Crystal record: Nb2Ti3V4 (P-3m1)

This crystal was derived from Nb2W3Mo4 (P-3m1) by replacing W by Ti, then replacing Mo by V.

The geometry is from r2SCAN (our DFT code, 500 eV cutoff) under symmetry constraints. Values from the hybrid HSE06 (our DFT code), PBEsol (our DFT code) and the machine-learned potential SevenNet-l3i5 follow a separate relaxation.

Computing times, on virtual CPUs of a shared AMD EPYC server
Method | k-points | One run
r2SCAN (our DFT code) | 9×9×4 | 55 s on 1 CPU
PBEsol (our DFT code) | 9×9×4 | 37 s on 1 CPU
TASK (VASP) | 9×9×4 | not given
rSCAN (GPAW) | 9×9×4 | not given
HSE06 (our DFT code) | 9×9×4 | 75 s on 8 CPUs
SevenNet-l3i5 | n/a | under 1 s on 1 CPU
One run is the wall time to compute the 9-atom cell from scratch, at fixed geometry with those k-points, plus any analysis of its bands, orbitals and charges, which differs between methods.

HSE06 tends to make a metal's bands too wide and its moments too large, so a GGA is often nearer to measurement. The density of states is a broadened average over interpolated bands, and can be 20% or more from the value at the Fermi level itself.

The crystal is trigonal (P-3m1). Its primitive cell in JSON:
{"lattice_angstrom": [[4.6588, 0.0, 0.0], [-2.3294, 4.0347, 0.0], [0.0, 0.0, 7.4694]], "species": ["Nb", "Nb", "V", "V", "V", "V", "Ti", "Ti", "Ti"], "fractional": [[0.3333, 0.6667, 0.2142], [0.6667, 0.3333, 0.7858], [0.0, 0.0, 0.354], [0.0, 0.0, 0.646], [0.3333, 0.6667, 0.9024], [0.6667, 0.3333, 0.0976], [0.0, 0.0, 0.0], [0.3333, 0.6667, 0.5617], [0.6667, 0.3333, 0.4383]]}

Property | r2SCAN | HSE06 | PBEsol | SevenNet-l3i5
Formation energy (eV/atom) | 0.060 | 0.048 | 0.054 | 0.007
Volume per atom (Å³) | 15.60 | 15.54 | 15.15 | 15.60
Bulk modulus (GPa) | 151 | n/a | 155 | 144
Density of states at E_F (states/eV per atom) | 1.23 | 0.75 | 1.31 | n/a
Shear modulus (GPa) | 47 | n/a | 46 | 25
Debye temperature from elasticity (K) | 365 | n/a | 363 | 271

It has no band gap in r2SCAN, and the states at the Fermi level are mainly V d and Ti d. It has none in HSE06 either.

At 0 K, PBEsol finds no imaginary vibration at the zone centre. In r2SCAN it is unstable against its elements.